Relaxed structures: HgZn2S2Se

In HgZn2S2Se, one Se atom in 6 (next to 4 Hg) was replaced by P or Te. All runs used one cell of 36 atoms, in which the atoms and the lattice relaxed.

P substituting for Se (next to 4 Hg) in HgZn2S2Se (P3m1), 1 in 6, spin-polarized, relaxed in PBE (VASP):
{"group": "P31m", "cell": {"a": 6.894, "c": 20.179}, "sites": [["Hg", "1a", 0, 0, 0.6809], ["Hg", "2b", "1/3", "2/3", 0.6587], ["Hg", "3c", 0, 0.3192, 0.8543], ["P", "1a", 0, 0, 0.8001], ["S", "1a", 0, 0, 0.1347], ["S", "1a", 0, 0, 0.4403], ["S", "2b", "1/3", "2/3", 0.1349], ["S", "2b", "1/3", "2/3", 0.4421], ["S", "3c", 0, 0.3338, 0.2881], ["S", "3c", 0, 0.3353, 0.9816], ["Se", "2b", "1/3", "2/3", 0.7902], ["Se", "3c", 0, 0.3141, 0.6002], ["Zn", "1a", 0, 0, 0.0173], ["Zn", "1a", 0, 0, 0.3236], ["Zn", "2b", "1/3", "2/3", 0.0177], ["Zn", "2b", "1/3", "2/3", 0.3246], ["Zn", "3c", 0, 0.3319, 0.4771], ["Zn", "3c", 0, 0.3335, 0.171]]}

Te substituting for Se (next to 4 Hg) in HgZn2S2Se (P3m1), 1 in 6, relaxed in PBE (VASP):
{"group": "P31m", "cell": {"a": 6.936, "c": 20.356}, "sites": [["Hg", "1a", 0, 0, 0.6225], ["Hg", "2b", "1/3", "2/3", 0.6741], ["Hg", "3c", 0, 0.6892, 0.8602], ["S", "1a", 0, 0, 0.1373], ["S", "1a", 0, 0, 0.4428], ["S", "2b", "1/3", "2/3", 0.1363], ["S", "2b", "1/3", "2/3", 0.4391], ["S", "3c", 0, 0.6676, 0.2884], ["S", "3c", 0, 0.6681, 0.9851], ["Se", "2b", "1/3", "2/3", 0.8012], ["Se", "3c", 0, 0.6354, 0.5979], ["Te", "1a", 0, 0, 0.7746], ["Zn", "1a", 0, 0, 0.0217], ["Zn", "1a", 0, 0, 0.3256], ["Zn", "2b", "1/3", "2/3", 0.02], ["Zn", "2b", "1/3", "2/3", 0.3232], ["Zn", "3c", 0, 0.6609, 0.4753], ["Zn", "3c", 0, 0.6667, 0.1723]]}
